Relaxed structures: Au4Ag5InSn2

One point defect at a time was put into Au4Ag5InSn2: Ag-on-In antisite; Sn-on-In antisite; Au vacancy (site 1 of 4). The perfect cell has 48 atoms. Its lattice was held, and the atoms relaxed.

Au4Ag5InSn2 (P3m1), relaxed in r2SCAN:
{"group": "P3m1", "cell": {"a": 3.071, "c": 28.37}, "sites": [["Ag", "1a", 0, 0, 0.504], ["Ag", "1c", "2/3", "1/3", 0.087], ["Ag", "1c", "2/3", "1/3", 0.4246], ["Ag", "1c", "2/3", "1/3", 0.5837], ["Ag", "1c", "2/3", "1/3", 0.751], ["Au", "1a", 0, 0, 0.1656], ["Au", "1a", 0, 0, 0.8303], ["Au", "1c", "2/3", "1/3", 0.2465], ["Au", "1c", "2/3", "1/3", 0.9111], ["In", "1a", 0, 0, 0.6677], ["Sn", "1a", 0, 0, 0.3323], ["Sn", "1a", 0, 0, 0.9961]]}

Au4Ag5InSn2 (P3m1), relaxed in PBEsol:
{"group": "P3m1", "cell": {"a": 3.03, "c": 28.106}, "sites": [["Ag", "1a", 0, 0, 0.4963], ["Ag", "1c", "2/3", "1/3", 0.2496], ["Ag", "1c", "2/3", "1/3", 0.4165], ["Ag", "1c", "2/3", "1/3", 0.576], ["Ag", "1c", "2/3", "1/3", 0.9134], ["Au", "1a", 0, 0, 0.17], ["Au", "1a", 0, 0, 0.8342], ["Au", "1c", "2/3", "1/3", 0.0888], ["Au", "1c", "2/3", "1/3", 0.7531], ["In", "1a", 0, 0, 0.3328], ["Sn", "1a", 0, 0, 0.0029], ["Sn", "1a", 0, 0, 0.6664]]}

Au4Ag5InSn2 (P3m1), relaxed in r2SCAN+rVV10:
{"group": "P3m1", "cell": {"a": 3.045, "c": 28.249}, "sites": [["Ag", "1a", 0, 0, 0.4961], ["Ag", "1c", "2/3", "1/3", 0.2493], ["Ag", "1c", "2/3", "1/3", 0.4164], ["Ag", "1c", "2/3", "1/3", 0.5756], ["Ag", "1c", "2/3", "1/3", 0.9133], ["Au", "1a", 0, 0, 0.1698], ["Au", "1a", 0, 0, 0.8344], ["Au", "1c", "2/3", "1/3", 0.0888], ["Au", "1c", "2/3", "1/3", 0.7533], ["In", "1a", 0, 0, 0.3325], ["Sn", "1a", 0, 0, 0.0035], ["Sn", "1a", 0, 0, 0.6671]]}

A neutral Ag-on-In antisite in Au4Ag5InSn2 (P3m1), 48-atom cell, relaxed in r2SCAN:
{"group": "P3m1", "cell": {"a": 6.142, "c": 28.37}, "sites": [["Ag", "1a", 0, 0, 0.3323], ["Ag", "1a", 0, 0, 0.4955], ["Ag", "1b", "1/3", "2/3", 0.2489], ["Ag", "1b", "1/3", "2/3", 0.4163], ["Ag", "1b", "1/3", "2/3", 0.5748], ["Ag", "1b", "1/3", "2/3", 0.9131], ["Ag", "3d", 0.3306, 0.1653, 0.4157], ["Ag", "3d", 0.3306, 0.1653, 0.2497], ["Ag", "3d", 0.3331, 0.1665, 0.5751], ["Ag", "3d", 0.3338, 0.1669, 0.9131], ["Ag", "3d", 0.5007, 0.0014, 0.4956], ["Au", "1a", 0, 0, 0.1704], ["Au", "1a", 0, 0, 0.8343], ["Au", "1b", "1/3", "2/3", 0.0897], ["Au", "1b", "1/3", "2/3", 0.7532], ["Au", "3d", 0.0002, 0.5001, 0.8342], ["Au", "3d", 0.3328, 0.1664, 0.0892], ["Au", "3d", 0.334, 0.167, 0.7533], ["Au", "3d", 0.5012, 0.0023, 0.1702], ["In", "3d", 0.0003, 0.5001, 0.3324], ["Sn", "1a", 0, 0, 0.0035], ["Sn", "1a", 0, 0, 0.6684], ["Sn", "3d", 0.0001, 0.5001, 0.6673], ["Sn", "3d", 0.5, 0, 0.0042]]}

A neutral Ag-on-In antisite in Au4Ag5InSn2 (P3m1), 48-atom cell, relaxed in PBEsol:
{"group": "P3m1", "cell": {"a": 6.06, "c": 28.106}, "sites": [["Ag", "1b", "1/3", "2/3", 0.3328], ["Ag", "1b", "1/3", "2/3", 0.496], ["Ag", "1c", "2/3", "1/3", 0.2496], ["Ag", "1c", "2/3", "1/3", 0.4165], ["Ag", "1c", "2/3", "1/3", 0.5753], ["Ag", "1c", "2/3", "1/3", 0.9134], ["Ag", "3d", 0.1665, 0.333, 0.9135], ["Ag", "3d", 0.1667, 0.3334, 0.5757], ["Ag", "3d", 0.1681, 0.3362, 0.2504], ["Ag", "3d", 0.1681, 0.3362, 0.4159], ["Ag", "3d", 0.3318, 0.1659, 0.4959], ["Au", "1b", "1/3", "2/3", 0.1705], ["Au", "1b", "1/3", "2/3", 0.8341], ["Au", "1c", "2/3", "1/3", 0.0897], ["Au", "1c", "2/3", "1/3", 0.7529], ["Au", "3d", 0.1666, 0.3331, 0.7528], ["Au", "3d", 0.1667, 0.3335, 0.0892], ["Au", "3d", 0.3314, 0.1657, 0.1705], ["Au", "3d", 0.3333, 0.1667, 0.8341], ["In", "3d", 0.3336, 0.1668, 0.3329], ["Sn", "1b", "1/3", "2/3", 0.0029], ["Sn", "1b", "1/3", "2/3", 0.6664], ["Sn", "3d", 0.3334, 0.1667, 0.003], ["Sn", "3d", 0.3335, 0.1667, 0.6661]]}

A neutral Ag-on-In antisite in Au4Ag5InSn2 (P3m1), 48-atom cell, relaxed in r2SCAN+rVV10:
{"group": "P3m1", "cell": {"a": 6.091, "c": 28.249}, "sites": [["Ag", "1a", 0, 0, 0.3325], ["Ag", "1a", 0, 0, 0.4957], ["Ag", "1b", "1/3", "2/3", 0.2493], ["Ag", "1b", "1/3", "2/3", 0.4163], ["Ag", "1b", "1/3", "2/3", 0.575], ["Ag", "1b", "1/3", "2/3", 0.9133], ["Ag", "3d", 0.3307, 0.1653, 0.4158], ["Ag", "3d", 0.3308, 0.1654, 0.25], ["Ag", "3d", 0.3332, 0.1666, 0.5753], ["Ag", "3d", 0.3337, 0.1668, 0.9133], ["Ag", "3d", 0.5007, 0.0013, 0.4957], ["Au", "1a", 0, 0, 0.1705], ["Au", "1a", 0, 0, 0.8342], ["Au", "1b", "1/3", "2/3", 0.0896], ["Au", "1b", "1/3", "2/3", 0.753], ["Au", "3d", 0.0001, 0.5, 0.8342], ["Au", "3d", 0.333, 0.1665, 0.0891], ["Au", "3d", 0.3338, 0.1669, 0.7531], ["Au", "3d", 0.501, 0.0019, 0.1704], ["In", "3d", 0.0002, 0.5001, 0.3326], ["Sn", "1a", 0, 0, 0.0033], ["Sn", "1a", 0, 0, 0.6675], ["Sn", "3d", 0.0001, 0.5001, 0.6668], ["Sn", "3d", 0.5, 0, 0.0037]]}

A neutral Sn-on-In antisite in Au4Ag5InSn2 (P3m1), 48-atom cell, relaxed in r2SCAN:
{"group": "P3m1", "cell": {"a": 6.142, "c": 28.37}, "sites": [["Ag", "1a", 0, 0, 0.497], ["Ag", "1b", "1/3", "2/3", 0.2481], ["Ag", "1b", "1/3", "2/3", 0.4174], ["Ag", "1b", "1/3", "2/3", 0.5765], ["Ag", "1b", "1/3", "2/3", 0.9129], ["Ag", "3d", 0.0008, 0.5004, 0.4972], ["Ag", "3d", 0.3328, 0.1664, 0.5763], ["Ag", "3d", 0.3333, 0.1667, 0.9129], ["Ag", "3d", 0.3358, 0.1679, 0.4178], ["Ag", "3d", 0.3359, 0.1679, 0.2476], ["Au", "1a", 0, 0, 0.1687], ["Au", "1a", 0, 0, 0.8344], ["Au", "1b", "1/3", "2/3", 0.0877], ["Au", "1b", "1/3", "2/3", 0.7536], ["Au", "3d", 0.0002, 0.5001, 0.8344], ["Au", "3d", 0.0011, 0.5005, 0.1685], ["Au", "3d", 0.3332, 0.1666, 0.088], ["Au", "3d", 0.3335, 0.1667, 0.7537], ["In", "3d", 0.0003, 0.5002, 0.3324], ["Sn", "1a", 0, 0, 0.0031], ["Sn", "1a", 0, 0, 0.3321], ["Sn", "1a", 0, 0, 0.6685], ["Sn", "3d", 0.5, 0.0001, 0.0032], ["Sn", "3d", 0.5, 0.0001, 0.668]]}

A neutral Sn-on-In antisite in Au4Ag5InSn2 (P3m1), 48-atom cell, relaxed in PBEsol:
{"group": "P3m1", "cell": {"a": 6.06, "c": 28.106}, "sites": [["Ag", "1a", 0, 0, 0.4972], ["Ag", "1b", "1/3", "2/3", 0.2489], ["Ag", "1b", "1/3", "2/3", 0.4174], ["Ag", "1b", "1/3", "2/3", 0.5769], ["Ag", "1b", "1/3", "2/3", 0.9133], ["Ag", "3d", 0.0007, 0.5003, 0.4974], ["Ag", "3d", 0.333, 0.1665, 0.5768], ["Ag", "3d", 0.3334, 0.1667, 0.9132], ["Ag", "3d", 0.3352, 0.1676, 0.2485], ["Ag", "3d", 0.3353, 0.1676, 0.4178], ["Au", "1a", 0, 0, 0.1691], ["Au", "1a", 0, 0, 0.8341], ["Au", "1b", "1/3", "2/3", 0.0879], ["Au", "1b", "1/3", "2/3", 0.753], ["Au", "3d", 0.0001, 0.5001, 0.8341], ["Au", "3d", 0.0008, 0.5004, 0.169], ["Au", "3d", 0.3332, 0.1666, 0.0881], ["Au", "3d", 0.3334, 0.1667, 0.7531], ["In", "3d", 0.0003, 0.5001, 0.3329], ["Sn", "1a", 0, 0, 0.0021], ["Sn", "1a", 0, 0, 0.3328], ["Sn", "1a", 0, 0, 0.667], ["Sn", "3d", 0.5, 0, 0.0023], ["Sn", "3d", 0.5, 0.0001, 0.6667]]}

A neutral Sn-on-In antisite in Au4Ag5InSn2 (P3m1), 48-atom cell, relaxed in r2SCAN+rVV10:
{"group": "P3m1", "cell": {"a": 6.091, "c": 28.249}, "sites": [["Ag", "1a", 0, 0, 0.4971], ["Ag", "1b", "1/3", "2/3", 0.2485], ["Ag", "1b", "1/3", "2/3", 0.4174], ["Ag", "1b", "1/3", "2/3", 0.5766], ["Ag", "1b", "1/3", "2/3", 0.9131], ["Ag", "3d", 0.0007, 0.5004, 0.4973], ["Ag", "3d", 0.3329, 0.1665, 0.5765], ["Ag", "3d", 0.3334, 0.1667, 0.913], ["Ag", "3d", 0.3356, 0.1678, 0.4178], ["Ag", "3d", 0.3357, 0.1678, 0.248], ["Au", "1a", 0, 0, 0.1689], ["Au", "1a", 0, 0, 0.8343], ["Au", "1b", "1/3", "2/3", 0.0877], ["Au", "1b", "1/3", "2/3", 0.7532], ["Au", "3d", 0.0002, 0.5001, 0.8343], ["Au", "3d", 0.001, 0.5005, 0.1688], ["Au", "3d", 0.3333, 0.1666, 0.088], ["Au", "3d", 0.3335, 0.1667, 0.7534], ["In", "3d", 0.0003, 0.5001, 0.3326], ["Sn", "1a", 0, 0, 0.0027], ["Sn", "1a", 0, 0, 0.3324], ["Sn", "1a", 0, 0, 0.6679], ["Sn", "3d", 0.5, 0, 0.0028], ["Sn", "3d", 0.5, 0.0001, 0.6675]]}

A neutral Au vacancy (site 1 of 4) in Au4Ag5InSn2 (P3m1), 48-atom cell, relaxed in r2SCAN:
{"group": "P3m1", "cell": {"a": 6.142, "c": 28.37}, "sites": [["Ag", "1a", 0, 0, 0.4951], ["Ag", "1b", "1/3", "2/3", 0.2477], ["Ag", "1b", "1/3", "2/3", 0.4149], ["Ag", "1b", "1/3", "2/3", 0.5744], ["Ag", "1b", "1/3", "2/3", 0.9152], ["Ag", "3d", 0.3259, 0.1629, 0.2457], ["Ag", "3d", 0.3313, 0.1656, 0.4148], ["Ag", "3d", 0.3337, 0.1668, 0.5746], ["Ag", "3d", 0.3339, 0.1669, 0.9144], ["Ag", "3d", 0.5003, 0.0006, 0.4947], ["Au", "1a", 0, 0, 0.8352], ["Au", "1b", "1/3", "2/3", 0.0898], ["Au", "1b", "1/3", "2/3", 0.7538], ["Au", "3d", 0.001, 0.5005, 0.1694], ["Au", "3d", 0.0019, 0.501, 0.8355], ["Au", "3d", 0.3192, 0.1596, 0.0925], ["Au", "3d", 0.3345, 0.1672, 0.7542], ["In", "1a", 0, 0, 0.3294], ["In", "3d", 0.5006, 0.0012, 0.3305], ["Sn", "1a", 0, 0, 0.0054], ["Sn", "1a", 0, 0, 0.6684], ["Sn", "3d", 0, 0.5, 0.6679], ["Sn", "3d", 0.5006, 0.0011, 0.0061]]}

A neutral Au vacancy (site 1 of 4) in Au4Ag5InSn2 (P3m1), 48-atom cell, relaxed in PBEsol:
{"group": "P3m1", "cell": {"a": 6.06, "c": 28.106}, "sites": [["Ag", "1a", 0, 0, 0.4956], ["Ag", "1b", "1/3", "2/3", 0.2484], ["Ag", "1b", "1/3", "2/3", 0.4153], ["Ag", "1b", "1/3", "2/3", 0.5752], ["Ag", "1b", "1/3", "2/3", 0.9151], ["Ag", "3d", 0.327, 0.1635, 0.2466], ["Ag", "3d", 0.3318, 0.1659, 0.4152], ["Ag", "3d", 0.3336, 0.1668, 0.9147], ["Ag", "3d", 0.3338, 0.1669, 0.5754], ["Ag", "3d", 0.5002, 0.0004, 0.4953], ["Au", "1a", 0, 0, 0.835], ["Au", "1b", "1/3", "2/3", 0.0898], ["Au", "1b", "1/3", "2/3", 0.7534], ["Au", "3d", 0.0005, 0.5003, 0.1697], ["Au", "3d", 0.001, 0.5005, 0.8351], ["Au", "3d", 0.3219, 0.161, 0.0921], ["Au", "3d", 0.3339, 0.167, 0.7537], ["In", "1a", 0, 0, 0.3302], ["In", "3d", 0.5006, 0.0011, 0.3312], ["Sn", "1a", 0, 0, 0.0047], ["Sn", "1a", 0, 0, 0.6667], ["Sn", "3d", 0, 0.5, 0.6666], ["Sn", "3d", 0.5005, 0.001, 0.0046]]}

A neutral Au vacancy (site 1 of 4) in Au4Ag5InSn2 (P3m1), 48-atom cell, relaxed in r2SCAN+rVV10:
{"group": "P3m1", "cell": {"a": 6.091, "c": 28.249}, "sites": [["Ag", "1a", 0, 0, 0.4952], ["Ag", "1b", "1/3", "2/3", 0.2483], ["Ag", "1b", "1/3", "2/3", 0.415], ["Ag", "1b", "1/3", "2/3", 0.5747], ["Ag", "1b", "1/3", "2/3", 0.9153], ["Ag", "3d", 0.3255, 0.1627, 0.2459], ["Ag", "3d", 0.3317, 0.1658, 0.415], ["Ag", "3d", 0.3336, 0.1668, 0.9146], ["Ag", "3d", 0.3337, 0.1668, 0.5749], ["Ag", "3d", 0.5002, 0.0004, 0.4949], ["Au", "1a", 0, 0, 0.8352], ["Au", "1b", "1/3", "2/3", 0.0894], ["Au", "1b", "1/3", "2/3", 0.7537], ["Au", "3d", 0.0013, 0.5007, 0.8354], ["Au", "3d", 0.002, 0.501, 0.1696], ["Au", "3d", 0.3206, 0.1603, 0.0925], ["Au", "3d", 0.3341, 0.1671, 0.754], ["In", "1a", 0, 0, 0.3297], ["In", "3d", 0.5007, 0.0014, 0.3307], ["Sn", "1a", 0, 0, 0.0055], ["Sn", "1a", 0, 0, 0.6676], ["Sn", "3d", 0.5, 0, 0.6674], ["Sn", "3d", 0.5006, 0.0012, 0.0055]]}
